Relaxed structures: TaNb7N8

A uniaxial stress strained TaNb7N8 along [010]. Positive strain is tensile. Indices refer to the conventional cell of the ordered crystal (Pmm2). On the hexagonal axes of the simpler crystal in which Nb and Ta aren't told apart, [010] is of the type <0001>. The atoms and the rest of the lattice relaxed, so that the only stress is the imposed one.

TaNb7N8 (Pmm2), relaxed in r2SCAN (VASP):
{"group": "Pmm2", "cell": {"a": 2.97, "b": 5.591, "c": 10.267}, "sites": [["N", "2g", 0, 0.2495, 0.75], ["N", "2g", 0, 0.2504, 0.2512], ["N", "2h", 0.5, 0.2497, 0], ["N", "2h", 0.5, 0.2518, 0.4987], ["Nb", "1a", 0, 0, 0.0834], ["Nb", "1a", 0, 0, 0.5831], ["Nb", "1b", 0, 0.5, 0.917], ["Nb", "1c", 0.5, 0, 0.3332], ["Nb", "1c", 0.5, 0, 0.8331], ["Nb", "1d", 0.5, 0.5, 0.1668], ["Nb", "1d", 0.5, 0.5, 0.6675], ["Ta", "1b", 0, 0.5, 0.416]]}

TaNb7N8 (Pmm2), +1.5% uniaxial strain along [010], relaxed in r2SCAN (VASP):
{"group": "Pmm2", "cell": {"a": 2.96, "b": 5.675, "c": 10.245}, "sites": [["N", "2g", 0, 0.2495, 0.75], ["N", "2g", 0, 0.2504, 0.2512], ["N", "2h", 0.5, 0.2497, 0], ["N", "2h", 0.5, 0.2518, 0.4988], ["Nb", "1a", 0, 0, 0.0835], ["Nb", "1a", 0, 0, 0.5831], ["Nb", "1b", 0, 0.5, 0.9169], ["Nb", "1c", 0.5, 0, 0.3333], ["Nb", "1c", 0.5, 0, 0.8332], ["Nb", "1d", 0.5, 0.5, 0.1667], ["Nb", "1d", 0.5, 0.5, 0.6674], ["Ta", "1b", 0, 0.5, 0.416]]}

TaNb7N8 (Pmm2), +1.5% uniaxial strain along [010], relaxed in PBEsol (VASP):
{"group": "Pmm2", "cell": {"a": 2.95, "b": 5.596, "c": 10.198}, "sites": [["N", "2g", 0, 0.2496, 0.75], ["N", "2g", 0, 0.2503, 0.2509], ["N", "2h", 0.5, 0.2498, 0], ["N", "2h", 0.5, 0.2514, 0.4991], ["Nb", "1a", 0, 0, 0.0834], ["Nb", "1a", 0, 0, 0.5832], ["Nb", "1b", 0, 0.5, 0.9169], ["Nb", "1c", 0.5, 0, 0.3332], ["Nb", "1c", 0.5, 0, 0.8332], ["Nb", "1d", 0.5, 0.5, 0.1666], ["Nb", "1d", 0.5, 0.5, 0.6675], ["Ta", "1b", 0, 0.5, 0.4161]]}

TaNb7N8 (Pmm2), +3% uniaxial strain along [010], relaxed in r2SCAN (VASP):
{"group": "Pmm2", "cell": {"a": 2.951, "b": 5.759, "c": 10.223}, "sites": [["N", "2g", 0, 0.2494, 0.75], ["N", "2g", 0, 0.2504, 0.2512], ["N", "2h", 0.5, 0.2496, 0], ["N", "2h", 0.5, 0.2519, 0.4988], ["Nb", "1a", 0, 0, 0.0835], ["Nb", "1a", 0, 0, 0.5832], ["Nb", "1b", 0, 0.5, 0.9168], ["Nb", "1c", 0.5, 0, 0.3334], ["Nb", "1c", 0.5, 0, 0.8333], ["Nb", "1d", 0.5, 0.5, 0.1666], ["Nb", "1d", 0.5, 0.5, 0.6673], ["Ta", "1b", 0, 0.5, 0.4159]]}

TaNb7N8 (Pmm2), +3% uniaxial strain along [010], relaxed in PBEsol (VASP):
{"group": "Pmm2", "cell": {"a": 2.941, "b": 5.679, "c": 10.168}, "sites": [["N", "2g", 0, 0.2496, 0.75], ["N", "2g", 0, 0.2503, 0.2509], ["N", "2h", 0.5, 0.2497, 0], ["N", "2h", 0.5, 0.2515, 0.4991], ["Nb", "1a", 0, 0, 0.0834], ["Nb", "1a", 0, 0, 0.5831], ["Nb", "1b", 0, 0.5, 0.9169], ["Nb", "1c", 0.5, 0, 0.3332], ["Nb", "1c", 0.5, 0, 0.8332], ["Nb", "1d", 0.5, 0.5, 0.1666], ["Nb", "1d", 0.5, 0.5, 0.6675], ["Ta", "1b", 0, 0.5, 0.4161]]}

TaNb7N8 (Pmm2), +4.5% uniaxial strain along [010], relaxed in r2SCAN (VASP):
{"group": "Pmm2", "cell": {"a": 2.944, "b": 5.843, "c": 10.2}, "sites": [["N", "2g", 0, 0.2493, 0.75], ["N", "2g", 0, 0.2505, 0.2512], ["N", "2h", 0.5, 0.2495, 0], ["N", "2h", 0.5, 0.252, 0.4987], ["Nb", "1a", 0, 0, 0.0835], ["Nb", "1a", 0, 0, 0.5832], ["Nb", "1b", 0, 0.5, 0.9168], ["Nb", "1c", 0.5, 0, 0.3334], ["Nb", "1c", 0.5, 0, 0.8333], ["Nb", "1d", 0.5, 0.5, 0.1666], ["Nb", "1d", 0.5, 0.5, 0.6673], ["Ta", "1b", 0, 0.5, 0.4159]]}

TaNb7N8 (Pmm2), +4.5% uniaxial strain along [010], relaxed in PBEsol (VASP):
{"group": "Pmm2", "cell": {"a": 2.932, "b": 5.761, "c": 10.146}, "sites": [["N", "2g", 0, 0.2495, 0.75], ["N", "2g", 0, 0.2503, 0.2509], ["N", "2h", 0.5, 0.2496, 0], ["N", "2h", 0.5, 0.2515, 0.499], ["Nb", "1a", 0, 0, 0.0834], ["Nb", "1a", 0, 0, 0.5832], ["Nb", "1b", 0, 0.5, 0.9168], ["Nb", "1c", 0.5, 0, 0.3333], ["Nb", "1c", 0.5, 0, 0.8332], ["Nb", "1d", 0.5, 0.5, 0.1665], ["Nb", "1d", 0.5, 0.5, 0.6675], ["Ta", "1b", 0, 0.5, 0.4161]]}

TaNb7N8 (Pmm2), +4.5% uniaxial strain along [010], other dimensions held, relaxed in r2SCAN (VASP):
{"group": "Pmm2", "cell": {"a": 2.97, "b": 5.843, "c": 10.268}, "sites": [["N", "2g", 0, 0.2493, 0.75], ["N", "2g", 0, 0.2505, 0.2513], ["N", "2h", 0.5, 0.2495, 0], ["N", "2h", 0.5, 0.2522, 0.4986], ["Nb", "1a", 0, 0, 0.0835], ["Nb", "1a", 0, 0, 0.5832], ["Nb", "1b", 0, 0.5, 0.9168], ["Nb", "1c", 0.5, 0, 0.3334], ["Nb", "1c", 0.5, 0, 0.8333], ["Nb", "1d", 0.5, 0.5, 0.1667], ["Nb", "1d", 0.5, 0.5, 0.6673], ["Ta", "1b", 0, 0.5, 0.4159]]}

TaNb7N8 (Pmm2), +4.5% uniaxial strain along [010], other dimensions held, relaxed in PBEsol (VASP):
{"group": "Pmm2", "cell": {"a": 2.957, "b": 5.761, "c": 10.237}, "sites": [["N", "2g", 0, 0.2495, 0.75], ["N", "2g", 0, 0.2504, 0.251], ["N", "2h", 0.5, 0.2497, 0], ["N", "2h", 0.5, 0.2516, 0.4989], ["Nb", "1a", 0, 0, 0.0834], ["Nb", "1a", 0, 0, 0.5832], ["Nb", "1b", 0, 0.5, 0.9169], ["Nb", "1c", 0.5, 0, 0.3333], ["Nb", "1c", 0.5, 0, 0.8332], ["Nb", "1d", 0.5, 0.5, 0.1666], ["Nb", "1d", 0.5, 0.5, 0.6674], ["Ta", "1b", 0, 0.5, 0.416]]}
